Tetragonal Mg2CdZn2Te5 from first principles

The starting structure is a calculated one, made by putting other elements into a structure from the Materials Project or the Crystallography Open Database and relaxing it with the learned potential PET-OMat.

r2SCAN: meta-GGA DFT (our DFT code), gave the structure
HSE06: hybrid DFT (VASP), at the r2SCAN geometry

Computing times, on virtual CPUs of a shared AMD EPYC server
Method | k-points | One run
r2SCAN (our DFT code) | 5×5×5 | 1.9 min on 1 CPU
r2SCAN+rVV10 (VASP) | 5×5×5 | not given
OFR2 (VASP) | 5×5×5 | not given
HSE06 (VASP) | 3×3×3 | not given
PBE0-1/3+SOC (our DFT code) | 3×3×3 | 4.3 min on 8 CPUs
One run is the wall time to compute the 10-atom cell from scratch, at fixed geometry with those k-points, plus any analysis of its bands, orbitals and charges, which differs between methods.

Spin-orbit coupling is left out of the properties listed below, though the crystal holds Te. For the thermal conductivity, force constants were fitted to randomly displaced supercells, with k-meshes of their own, for the phonons' Boltzmann equation with three-phonon, four-phonon and isotope scattering. The crystal is perfect, ordered and at its 0 K volume, and conduction and scattering by electrons are left out. With r2SCAN or PBEsol, half of about 90 measured crystals came within a fifth and nine in ten within a factor of 2, not counting the softest and most anharmonic, for which no value is given. A random alloy can conduct several times less than an ordered one, and tens of times less if its masses differ widely. A learned potential lacks long-range dipole forces, and is typically 10 to 25% from DFT.

Tetragonal, I-4m2 (No. 119), with a = 4.474 Å, c = 31.906 Å
Mg 4e (0, 0, 0.1980)
Zn 4e (0, 0, 0.4003)
Cd 2a (0, 0, 0)
Te 2c (0, 1/2, 1/4), 4f (0, 1/2, 0.0539), 4f (1/2, 0, 0.1459)

Method | Band gap (eV) | Formation energy (eV/atom) | Volume per atom (Å³) | Mean lattice thermal conductivity at 300 K (W/(m K))
r2SCAN | 1.89 | −0.747 | 31.93 | 6.41
HSE06 | 2.27 | n/a | n/a | n/a

In r2SCAN the gap is direct; the valence edge is mainly Te p; the conduction edge is mainly Zn s and Te s. PBE0-1/3 typically makes a semiconductor's gap 1.1 eV too wide. The hybrid PBE0-1/3+SOC in our DFT code disagrees on the band gap, giving 3.18 eV. PBEsol+D3(BJ) in the program Quantum ESPRESSO disagrees on the band gap, giving 1.26 eV.

At 0 K, r2SCAN finds no imaginary vibration at the zone centre.